Computed properties of Nb3Ir2NiZnAl2 (Amm2)

This crystal was built from Ti3Ir2NiZnAl2 (Amm2) by replacing Ti by Nb.

How was it computed?
The DFT code relaxed the cell in r2SCAN, with the DFT code's soft PAW datasets, plane waves to 500 eV, Gaussian smearing of 0.1 eV. A copy was also relaxed with the hybrid HSE06.

Computing times, on virtual CPUs of a shared AMD EPYC server
Method | k-points | One run
r2SCAN | 10×5×5 | 97 s on 1 CPU
r2SCAN+SOC | 10×5×5 | 1.8 min on 2 CPUs
HSE06 | 10×5×5 | 82 s on 6 CPUs
HSE12s | 10×5×5 | 97 s on 6 CPUs
One run is the wall time to compute the 9-atom cell from scratch, at fixed geometry with those k-points, plus any analysis of its bands, orbitals and charges, which differs between methods.

The properties listed below are for a state with no moment on Ni. The resistivity is only the part that phonons cause in a perfect, ordered crystal, by the Boltzmann equation with harmonic phonons and no thermal expansion. In tests, half of 74 compounds measured 1.1 to 2 times r2SCAN's value, or 1.2 to 2.1 times PBEsol's, in part from their defects. A quarter measured more, carbides often several times as much, and a few about a third less than was computed. Spin-orbit coupling is left out, and can matter with Ir: in tests with Ta, W, Re, Ir and Pt, leaving it out put the resistivity 4 to 36% low. The mean over directions is the inverse of the mean conductivity, and is near a polycrystal's value. HSE06 tends to make a metal's bands too wide and its moments too large, so a GGA is often nearer to measurement.

Where are the atoms?
The crystal is orthorhombic (Amm2). Its primitive cell in extended XYZ format, in Å:
9
Lattice="2.9255 0 0 0 6.3269 3.6744 0 -6.3269 3.6744" pbc="T T T"
Al 1.463 1.692 5.457
Al 1.463 -1.692 5.457
Nb 0 0 7.263
Nb 0 2.321 3.041
Nb 0 -2.321 3.041
Ni 0 0 4.435
Zn 1.463 0 2.388
Ir 1.463 -4.163 4.429
Ir 1.463 4.163 4.429

What is known of its stability?
At 0 K, r2SCAN finds no imaginary vibration in a supercell of 144 atoms.

What does the calculation predict?
Property | Method and value
Formation energy (eV/atom) | r2SCAN gives −0.563, HSE06 gives −0.616
Volume per atom (Å³) | r2SCAN gives 15.11, HSE06 gives 15.00
Resistivity from phonons at 300 K (mean over directions), in μΩ cm | r2SCAN gives 120

It has no band gap in r2SCAN. It has none in HSE06 or HSE12s either.